Magnetic moments of BaCrO3 (P-3m1)

The starting structure is Materials Project mp-540926.

Method
VASP relaxed the atoms and the lattice in PBE+U, with PBE PAW potentials (O, Cr_pv, Ba_sv_GW), a 520 eV cutoff, Gaussian smearing of 0.05 eV, U = 3.7 eV on Cr d and 5×5×2 k-points along the computed cell's own vectors. r2SCAN was run once at that geometry, with no U, from the same starting spins. Its potential for Cr has the 3p shell in the core. The spins are collinear and spin–orbit coupling is left out, so no moment has an orbital part. An atom's moment is the part within a sphere round it, so the atoms' moments needn't add up to the cell's. In a test, such moments on V to Ni lay typically 0.2 to 0.4 μB from measured ordered moments. In a test, a search of spin orders like the one below ended with antiparallel spins for three in four known antiferromagnets, and with parallel ones for seven in eight ferromagnets.

Computing times, on virtual CPUs of a shared server
Method | k-points | Work | Runs | Total CPU time
PBE+U (VASP) | 5×5×2 | 1 cell of 30 atoms, relaxed | 14 | 31 h
r2SCAN (VASP) | 5×5×2 | 1 cell of 30 atoms, fixed geometry | 1 | 1.9 h
A total includes any relaxation, mostly from another method's geometry, and further runs for band edges, spin states, other properties or references, whose cells and meshes can differ.

The relaxed crystal lies within 0.1 Å of the higher symmetry P63/mmc. In a test of crystals so near a higher symmetry, about one in twenty had stopped over 1 meV per atom short of its minimum. In a metal, r2SCAN tends to overstate moments. The PBE+U formation energy is against the pure elements, each relaxed by the same method but with no U on Cr. It includes the fitted corrections of Wang et al. (2021) that the Materials Project uses: −0.687 eV for each O and −1.999 eV for each Cr. In a test on known compounds, such values lay typically 0.05 eV per atom from measured enthalpies, and over 0.18 in one case of ten. It doesn't show whether the crystal is stable against other compounds.

Results
Property | Method and value
Net spin moment of the 30-atom cell | PBE+U gives 6.00 μB, r2SCAN gives 5.98 μB
Formation energy | PBE+U gives −2.571 eV/atom
Volume | PBE+U gives 13.06 Å³ per atom

In PBE+U the state given has antiparallel spins that don't cancel, and no gap or one of under 0.1 eV. Its spins started with sizes of 4 μB on Cr. The crystal was first relaxed from a start with parallel spins, and two other patterns of signs were then tried at that geometry. The lower lay 96 meV per atom of Cr below the first state, so it was relaxed in its turn and is the one given. The first had parallel spins, with a net moment of 12.00 μB for this cell. An order that wasn't tried may lie lower. The relaxation kept the symmetry of the atoms and their starting spins. Any distortions of under 0.02 Å were then averaged out. The crystal started in the space group P63/mmc and ended in P-3m1. That change may belong to this one state at 0 K, and need not be seen in a sample.

Structure
The crystal is trigonal (P-3m1). Its 30-atom cell in fractional coordinates:
a, b, c = 5.703, 5.703, 13.909 Å; α, β, γ = 90°, 90°, 120°
O 0.4799 0.9599 0.7495
O 0.5201 0.4799 0.2505
O 0.9599 0.4799 0.2505
O 0.0401 0.5201 0.7495
O 0.4799 0.5201 0.7495
O 0.5201 0.0401 0.2505
O 0.1696 0.3393 0.5818
O 0.8295 0.1705 0.0825
O 0.3411 0.1705 0.0825
O 0.6607 0.8304 0.5818
O 0.1696 0.8304 0.5818
O 0.8304 0.1696 0.4182
O 0.3393 0.1696 0.4182
O 0.8295 0.6589 0.0825
O 0.8304 0.6607 0.4182
O 0.1705 0.3411 0.9175
O 0.1705 0.8295 0.9175
O 0.6589 0.8295 0.9175
Cr 0 0 0.5
Cr 0 0 0
Cr 0.6667 0.3333 0.3447
Cr 0.3333 0.6667 0.8466
Cr 0.3333 0.6667 0.6553
Cr 0.6667 0.3333 0.1534
Ba 0 0 0.7498
Ba 0 0 0.2502
Ba 0.6667 0.3333 0.5913
Ba 0.3333 0.6667 0.0925
Ba 0.3333 0.6667 0.4087
Ba 0.6667 0.3333 0.9075

Spin moments in μB, in the same order of atoms:
PBE+U: −0.09 −0.09 −0.09 −0.09 −0.09 −0.09 −0.08 −0.06 −0.06 −0.08 −0.08 −0.08 −0.08 −0.06 −0.08 −0.06 −0.06 −0.06 2.76 −2.86 1.92 1.88 1.92 1.88 −0.01 −0.01 −0.01 0.00 −0.01 0.00
r2SCAN: −0.08 −0.08 −0.08 −0.08 −0.08 −0.08 −0.04 −0.07 −0.07 −0.04 −0.04 −0.04 −0.04 −0.07 −0.04 −0.07 −0.07 −0.07 2.57 −2.71 1.79 1.78 1.79 1.78 0.00 0.00 0.00 0.00 0.00 0.00